Relaxed structures: MnTe

In strained MnTe, one Mn atom in 18 was replaced by Fe or Zn. All runs used one cell of 36 atoms, in which the atoms and the lattice normal to the strained plane relaxed.

MnTe (P-3m1), under -3% of biaxial strain in the (0001) plane, spin-polarized, relaxed in PBE (VASP):
{"group": "P-3m1", "cell": {"a": 3.964, "c": 6.631}, "sites": [["Mn", "1a", 0, 0, 0], ["Mn", "1b", 0, 0, 0.5], ["Te", "2d", "1/3", "2/3", 0.2499]]}

Fe substituting for Mn in MnTe (P-3m1), under -3% of biaxial strain in the (0001) plane, 1 in 18, spin-polarized, relaxed in PBE (VASP):
{"group": "R-3m", "cell": {"a": 11.893, "c": 19.779}, "sites": [["Fe", "3a", 0, 0, 0], ["Mn", "3b", 0, 0, 0.5], ["Mn", "6c", 0, 0, 0.1664], ["Mn", "6c", 0, 0, 0.3336], ["Mn", "18f", 0, 0.3323, 0], ["Mn", "18g", 0, 0.3351, 0.5], ["Te", "18h", 0.11, 0.2201, 0.9176], ["Te", "18h", 0.1107, 0.5554, 0.2498], ["Te", "18h", 0.111, 0.2219, 0.2501]]}

Zn substituting for Mn in MnTe (P-3m1), under -3% of biaxial strain in the (0001) plane, 1 in 18, spin-polarized, relaxed in PBE (VASP):
{"group": "R-3m", "cell": {"a": 11.893, "c": 19.957}, "sites": [["Mn", "3b", 0, 0, 0.5], ["Mn", "6c", 0, 0, 0.1688], ["Mn", "6c", 0, 0, 0.3332], ["Mn", "18f", 0, 0.3335, 0], ["Mn", "18g", 0, 0.3327, 0.5], ["Te", "18h", 0.1102, 0.5551, 0.5832], ["Te", "18h", 0.1105, 0.5552, 0.9171], ["Te", "18h", 0.111, 0.222, 0.5834], ["Zn", "3a", 0, 0, 0]]}
